Lu2CS (R-3m)

This crystal was built from Y2CS (R-3m) by replacing Y by Lu.

Structure relaxed by r2SCAN in the program VASP. Also run on that structure: LAK (VASP). Relaxed separately: PBEsol (VASP) and the machine-learned potential PET-MAD-S 1.6.

Computing times, on virtual CPUs of a shared AMD EPYC server
Method | k-points | One run
r2SCAN (VASP) | 11×11×11 | not given
r2SCAN (GPAW) | 11×11×11 | 8.8 min on 8 CPUs
PBEsol (VASP) | 11×11×11 | not given
LAK (VASP) | 11×11×11 | not given
r2SCAN-L (VASP) | 11×11×11 | not given
HSE06 (VASP) | 10×10×10 | not given
PET-MAD-S 1.6 | n/a | under 1 s on 1 CPU
One run is the wall time to compute the 4-atom cell from scratch, at fixed geometry with those k-points, plus any analysis of its bands, orbitals and charges, which differs between methods. HSE06 (VASP) takes its exact exchange from every second k-point along each axis.

The formation energy's elemental references include diamond-cubic C and the S8 molecule. The density of states is a broadened average over interpolated bands, and can be 20% or more from the value at the Fermi level itself.

Property | r2SCAN | PBEsol | PET-MAD-S 1.6 | LAK
Band gap (eV) | 0.00 | 0.00 | n/a | 0.12
Formation energy (eV/atom) | −1.590 | −1.376 | −1.621 | n/a
Volume per atom (Å³) | 17.44 | 16.82 | 17.22 | n/a
Bulk modulus (GPa) | n/a | n/a | 114 | n/a
Density of states at E_F (states/eV per atom) | 0.03 | 0.09 | n/a | n/a

It has no band gap in r2SCAN, and the states at the Fermi level are mainly Lu d and C p.

At 0 K, PET-MAD-S 1.6 finds no imaginary vibration in a supercell of 32 atoms.

The crystal is trigonal (R-3m). Its primitive cell in POSCAR format:
Lu2CS
1.0
1.8049 3.1262 0
-1.8049 3.1262 0
0 -2.0841 6.1826
C S Lu
1 1 2
Direct
0 0 0
0.5 0.5 0.5
0.2637 0.2637 0.791
0.7363 0.7363 0.209